Relaxed structures: Ag2PdSn

Films of Ag2PdSn with (11-20) faces were cut to different thicknesses. Each has the bulk's composition, and bare surfaces. The in-plane lattice was held at the bulk's, and all atoms relaxed.

Ag2PdSn (P-6m2), relaxed in r2SCAN:
{"group": "P-6m2", "cell": {"a": 3.04, "c": 9.426}, "sites": [["Ag", "2i", "2/3", "1/3", 0.2693], ["Pd", "1b", 0, 0, 0.5], ["Sn", "1a", 0, 0, 0]]}

Ag2PdSn (P-6m2), relaxed in PBEsol:
{"group": "P-6m2", "cell": {"a": 3.003, "c": 9.307}, "sites": [["Ag", "2i", "2/3", "1/3", 0.267], ["Pd", "1b", 0, 0, 0.5], ["Sn", "1a", 0, 0, 0]]}

The (11-20) surface of Ag2PdSn (P-6m2), 4.5 Å film, relaxed in r2SCAN:
12
Lattice="9.4361 0 0 0 5.2632 0 0 0 16.0031" pbc="T T F"
Sn 0 2.89 6.292
Ag 2.496 4.248 6.628
Ag 6.94 4.248 6.628
Pd 4.718 2.636 6.723
Pd 4.718 0.039 8.002
Sn 0 0.201 8.002
Ag 2.421 1.648 8.002
Ag 7.015 1.648 8.002
Pd 4.718 2.636 9.28
Ag 2.496 4.248 9.375
Ag 6.94 4.248 9.375
Sn 0 2.89 9.711

The (11-20) surface of Ag2PdSn (P-6m2), 4.5 Å film, relaxed in PBEsol:
12
Lattice="9.3067 0 0 0 5.2011 0 0 0 16.0031" pbc="T T F"
Sn 0 2.784 6.292
Ag 2.434 4.216 6.644
Ag 6.873 4.216 6.644
Pd 4.653 2.636 6.736
Sn 0 0.144 8.002
Pd 4.653 0.06 8.002
Ag 2.364 1.65 8.002
Ag 6.943 1.65 8.002
Pd 4.653 2.636 9.267
Ag 2.434 4.216 9.359
Ag 6.873 4.216 9.359
Sn 0 2.784 9.711

The (11-20) surface of Ag2PdSn (P-6m2), 6.0 Å film, relaxed in r2SCAN:
16
Lattice="9.4361 0 0 0 5.2632 0 0 0 17.5047" pbc="T T F"
Sn 0 2.756 6.419
Pd 4.718 2.788 6.787
Ag 2.461 4.278 6.818
Ag 6.976 4.278 6.818
Ag 2.472 1.65 7.817
Ag 6.964 1.65 7.817
Sn 0 0.124 7.88
Pd 4.718 0.02 8.057
Pd 4.718 2.652 9.447
Sn 0 2.756 9.625
Ag 2.472 4.281 9.687
Ag 6.964 4.281 9.687
Pd 4.718 0.157 10.717
Ag 2.461 1.647 10.686
Ag 6.976 1.647 10.686
Sn 0 0.124 11.086

The (11-20) surface of Ag2PdSn (P-6m2), 6.0 Å film, relaxed in PBEsol:
16
Lattice="9.3067 0 0 0 5.2011 0 0 0 17.5047" pbc="T T F"
Sn 0 2.696 6.391
Pd 4.653 2.745 6.833
Ag 2.416 4.235 6.814
Ag 6.89 4.235 6.814
Sn 0 0.09 7.889
Ag 2.405 1.647 7.861
Ag 6.901 1.647 7.861
Pd 4.653 0.043 8.041
Pd 4.653 2.643 9.464
Sn 0 2.691 9.616
Ag 2.405 4.247 9.644
Ag 6.901 4.247 9.644
Pd 4.653 0.144 10.672
Ag 2.416 1.634 10.691
Ag 6.89 1.634 10.691
Sn 0 0.095 11.114

The (11-20) surface of Ag2PdSn (P-6m2), 7.5 Å film, relaxed in r2SCAN:
20
Lattice="9.4361 0 0 0 5.2632 0 0 0 19.0062" pbc="T T F"
Sn 0 3.142 5.577
Ag 2.408 4.182 6.747
Ag 7.028 4.182 6.747
Pd 4.718 2.667 6.897
Sn 0 0.534 7.027
Ag 2.441 1.573 8.063
Ag 6.995 1.573 8.063
Pd 4.718 5.204 8.105
Sn 0 2.533 9.503
Pd 4.718 2.549 9.503
Ag 2.42 4.227 9.503
Ag 7.016 4.227 9.503
Ag 2.441 1.573 10.943
Ag 6.995 1.573 10.943
Pd 4.718 5.204 10.901
Sn 0 0.534 11.98
Pd 4.718 2.667 12.109
Ag 2.408 4.182 12.259
Ag 7.028 4.182 12.259
Sn 0 3.142 13.429

The (11-20) surface of Ag2PdSn (P-6m2), 7.5 Å film, relaxed in PBEsol:
20
Lattice="9.3067 0 0 0 5.2011 0 0 0 19.0062" pbc="T T F"
Sn 0 2.885 5.787
Ag 2.405 4.136 6.76
Ag 6.901 4.136 6.76
Pd 4.653 2.622 6.915
Sn 0 0.307 7.273
Ag 2.365 1.616 8.073
Ag 6.942 1.616 8.073
Pd 4.653 5.198 8.102
Pd 4.653 2.573 9.503
Sn 0 2.767 9.503
Ag 2.395 4.287 9.503
Ag 6.912 4.287 9.503
Ag 2.365 1.616 10.933
Ag 6.942 1.616 10.933
Pd 4.653 5.198 10.905
Sn 0 0.307 11.733
Pd 4.653 2.622 12.091
Ag 2.405 4.136 12.246
Ag 6.901 4.136 12.246
Sn 0 2.885 13.219

The (11-20) surface of Ag2PdSn (P-6m2), 9.0 Å film, relaxed in r2SCAN:
24
Lattice="9.4361 0 0 0 5.2632 0 0 0 20.5078" pbc="T T F"
Sn 0 3.21 5.553
Ag 2.374 4.208 6.827
Ag 7.062 4.208 6.827
Sn 0 0.622 6.878
Pd 4.718 2.756 7.044
Ag 2.438 1.58 8.045
Ag 6.998 1.58 8.045
Pd 4.718 0.008 8.155
Sn 0 2.542 9.349
Pd 4.718 2.52 9.629
Ag 2.438 4.173 9.607
Ag 6.998 4.173 9.607
Ag 2.438 1.541 10.901
Ag 6.998 1.541 10.901
Pd 4.718 5.151 10.879
Sn 0 5.173 11.159
Pd 4.718 2.64 12.353
Ag 2.438 4.212 12.462
Ag 6.998 4.212 12.462
Pd 4.718 0.124 13.464
Sn 0 3.253 13.63
Ag 2.374 1.577 13.681
Ag 7.062 1.577 13.681
Sn 0 0.578 14.955

The (11-20) surface of Ag2PdSn (P-6m2), 9.0 Å film, relaxed in PBEsol:
24
Lattice="9.3067 0 0 0 5.2011 0 0 0 20.5078" pbc="T T F"
Sn 0 2.801 5.95
Ag 2.427 4.151 6.859
Ag 6.88 4.151 6.859
Pd 4.653 2.657 7.019
Sn 0 0.229 7.361
Ag 2.374 1.6 8.057
Ag 6.933 1.6 8.057
Pd 4.653 0.041 8.18
Sn 0 2.723 9.388
Pd 4.653 2.617 9.6
Ag 2.391 4.319 9.624
Ag 6.916 4.319 9.624
Pd 4.653 0.016 10.908
Ag 2.391 1.718 10.883
Ag 6.916 1.718 10.883
Sn 0 0.122 11.12
Pd 4.653 2.641 12.328
Ag 2.374 4.201 12.451
Ag 6.933 4.201 12.451
Sn 0 2.83 13.147
Pd 4.653 0.057 13.489
Ag 2.427 1.55 13.649
Ag 6.88 1.55 13.649
Sn 0 0.2 14.557
